Relaxed structures: In3GaP2As2

In In3GaP2As2, every Ga atom was replaced by B, Al or Sb. Each began in the structure of In3GaP2As2, and the atoms and the lattice relaxed within its symmetry.

In3GaP2As2 (Amm2), relaxed in CAM-B3LYP (VASP):
{"group": "Amm2", "cell": {"a": 4.153, "b": 8.324, "c": 11.747}, "sites": [["As", "4e", 0.5, 0.2407, 0.5048], ["Ga", "2b", 0.5, 0, 0.6283], ["In", "2b", 0.5, 0, 0.1285], ["In", "4d", 0, 0.2495, 0.8712], ["P", "2a", 0, 0, 0.25], ["P", "2a", 0, 0, 0.7412]]}

In3BP2As2 (Amm2), unstable to distortion according to a learned potential, relaxed in PBEsol (our DFT code):
{"group": "Amm2", "cell": {"a": 3.959, "b": 8.042, "c": 11.452}, "sites": [["As", "4e", 0.5, 0.2157, 0.5174], ["B", "2b", 0.5, 0, 0.6245], ["In", "2b", 0.5, 0, 0.1249], ["In", "4d", 0, 0.246, 0.871], ["P", "2a", 0, 0, 0.2511], ["P", "2a", 0, 0, 0.7228]]}

In3BP2As2 (Amm2), unstable to distortion according to a learned potential, relaxed in HSE06 (our DFT code):
{"group": "Amm2", "cell": {"a": 3.983, "b": 8.06, "c": 11.497}, "sites": [["As", "4e", 0.5, 0.2166, 0.5168], ["B", "2b", 0.5, 0, 0.6235], ["In", "2b", 0.5, 0, 0.1255], ["In", "4d", 0, 0.2476, 0.8714], ["P", "2a", 0, 0, 0.2504], ["P", "2a", 0, 0, 0.7242]]}

In3BP2As2 (Amm2), unstable to distortion according to a learned potential, relaxed in CAM-B3LYP (our DFT code):
{"group": "Amm2", "cell": {"a": 3.997, "b": 8.038, "c": 11.504}, "sites": [["As", "4e", 0.5, 0.2183, 0.5155], ["B", "2b", 0.5, 0, 0.6225], ["In", "2b", 0.5, 0, 0.1262], ["In", "4d", 0, 0.2498, 0.8722], ["P", "2a", 0, 0, 0.2495], ["P", "2a", 0, 0, 0.7263]]}

In3SbP2As2 (Amm2), relaxed in PBEsol (our DFT code):
{"group": "Amm2", "cell": {"a": 4.456, "b": 8.431, "c": 11.886}, "sites": [["As", "4e", 0.5, 0.2461, 0.4942], ["In", "2b", 0.5, 0, 0.1257], ["In", "4d", 0, 0.2412, 0.3709], ["P", "2a", 0, 0, 0.24], ["P", "2a", 0, 0, 0.7585], ["Sb", "2b", 0.5, 0, 0.6455]]}

In3SbP2As2 (Amm2), relaxed in HSE06 (our DFT code):
{"group": "Amm2", "cell": {"a": 4.429, "b": 8.503, "c": 12.055}, "sites": [["As", "4e", 0.5, 0.2479, 0.4945], ["In", "2b", 0.5, 0, 0.1252], ["In", "4d", 0, 0.2433, 0.3706], ["P", "2a", 0, 0, 0.2425], ["P", "2a", 0, 0, 0.7596], ["Sb", "2b", 0.5, 0, 0.6427]]}

In3SbP2As2 (Amm2), held on the lattice of In3GaP2As2, relaxed in r2SCAN (our DFT code):
{"group": "Amm2", "cell": {"a": 4.158, "b": 8.352, "c": 11.814}, "sites": [["As", "4e", 0.5, 0.2371, 0.496], ["In", "2b", 0.5, 0, 0.1117], ["In", "4d", 0, 0.2316, 0.3678], ["P", "2a", 0, 0, 0.2333], ["P", "2a", 0, 0, 0.775], ["Sb", "2b", 0.5, 0, 0.6523]]}

In3SbP2As2 (Amm2), held on the lattice of In3GaP2As2, relaxed in PBEsol (our DFT code):
{"group": "Amm2", "cell": {"a": 4.143, "b": 8.322, "c": 11.77}, "sites": [["As", "4e", 0.5, 0.232, 0.4966], ["In", "2b", 0.5, 0, 0.1071], ["In", "4d", 0, 0.2269, 0.3671], ["P", "2a", 0, 0, 0.2288], ["P", "2a", 0, 0, 0.7802], ["Sb", "2b", 0.5, 0, 0.6565]]}

In3SbP2As2 (Amm2), held on the lattice of In3GaP2As2, relaxed in HSE06 (our DFT code):
{"group": "Amm2", "cell": {"a": 4.16, "b": 8.352, "c": 11.815}, "sites": [["As", "4e", 0.5, 0.2395, 0.4962], ["In", "2b", 0.5, 0, 0.1145], ["In", "4d", 0, 0.2343, 0.3679], ["P", "2a", 0, 0, 0.2357], ["P", "2a", 0, 0, 0.7719], ["Sb", "2b", 0.5, 0, 0.6497]]}
